Relaxed structures: PtCu3

Superlattices of PtCu3 and PtCo3 were built with (111) interfaces. Each has n planes of Cu and then n of Co, and n was varied. Each stands free: its atoms and lattice relaxed, so the two kinds of layer share one in-plane lattice. The two pure crystals are given unstrained, in the same structure.

PtCu3 (Pm-3m), relaxed in PBEsol (VASP):
{"group": "Pm-3m", "cell": {"a": 3.669}, "sites": [["Cu", "3c", 0, 0.5, 0.5], ["Pt", "1a", 0, 0, 0]]}

Pt2Co3Cu3 (R-3m), 2 + 2 superlattice, spin-polarized, relaxed in PBEsol (VASP):
{"group": "R-3m", "cell": {"a": 5.148, "c": 25.246}, "sites": [["Co", "18h", 0.0145, 0.5072, 0.1279], ["Cu", "18h", 0.0025, 0.5012, 0.3758], ["Pt", "6c", 0, 0, 0.1262], ["Pt", "6c", 0, 0, 0.3758]]}
